Relaxed structures: MgZn2S3

In MgZn2S3, a fraction x of the Mg atoms was replaced by Cd. Every composition used one cell of 12 atoms with 2 of these sites, and the atoms and the lattice relaxed.

MgZn2S3 (Cmc21), relaxed in PBEsol (VASP):
{"group": "Cmc2_1", "cell": {"a": 11.59, "b": 6.693, "c": 6.284}, "sites": [["Mg", "4a", 0, 0.1707, 0.4991], ["S", "4a", 0, 0.1792, 0.8882], ["S", "8b", 0.1733, 0.34, 0.3713], ["Zn", "8b", 0.1687, 0.3352, 0.0011]]}

MgZn2S3 (Cmc21), relaxed in r2SCAN (GPAW):
{"group": "Cmc2_1", "cell": {"a": 11.627, "b": 6.713, "c": 6.308}, "sites": [["Mg", "4a", 0, 0.1705, 0.4993], ["S", "4a", 0, 0.1787, 0.8875], ["S", "8b", 0.173, 0.3396, 0.3715], ["Zn", "8b", 0.1686, 0.3352, 0.0011]]}

MgZn2S3 (Cmc21), relaxed in MS1 (VASP):
{"group": "Cmc2_1", "cell": {"a": 11.693, "b": 6.754, "c": 6.343}, "sites": [["Mg", "4a", 0, 0.1691, 0.5022], ["S", "4a", 0, 0.1779, 0.888], ["S", "8b", 0.172, 0.3369, 0.3719], ["Zn", "8b", 0.1684, 0.3379, 0.9991]]}

MgCdZn4S6 (Cm), relaxed in r2SCAN (GPAW):
{"group": "Cm", "cell": {"a": 6.749, "b": 11.689, "c": 6.347, "beta": 90.05}, "sites": [["Cd", "2a", 0.3296, 0.5, 0.9999], ["Mg", "2a", 0.1726, 0, 0.501], ["S", "2a", 0.1894, 0, 0.1156], ["S", "2a", 0.321, 0.5, 0.5994], ["S", "4b", 0.1558, 0.322, 0.1317], ["S", "4b", 0.3393, 0.1731, 0.6303], ["Zn", "4b", 0.163, 0.3302, 0.4998], ["Zn", "4b", 0.3356, 0.1687, 0.9981]]}

CdZn2S3 (Cmc21), relaxed in PBEsol (VASP):
{"group": "Cmc2_1", "cell": {"a": 11.689, "b": 6.753, "c": 6.361}, "sites": [["Cd", "4a", 0, 0.1732, 0.4998], ["S", "4a", 0, 0.1878, 0.8967], ["S", "8b", 0.1777, 0.3439, 0.3668], ["Zn", "8b", 0.1698, 0.3367, 0.0011]]}

CdZn2S3 (Cmc21), relaxed in MS1 (VASP):
{"group": "Cmc2_1", "cell": {"a": 11.81, "b": 6.833, "c": 6.435}, "sites": [["Cd", "4a", 0, 0.171, 0.5007], ["S", "4a", 0, 0.19, 0.8969], ["S", "8b", 0.1779, 0.3409, 0.3666], ["Zn", "8b", 0.1693, 0.3415, 0.0007]]}
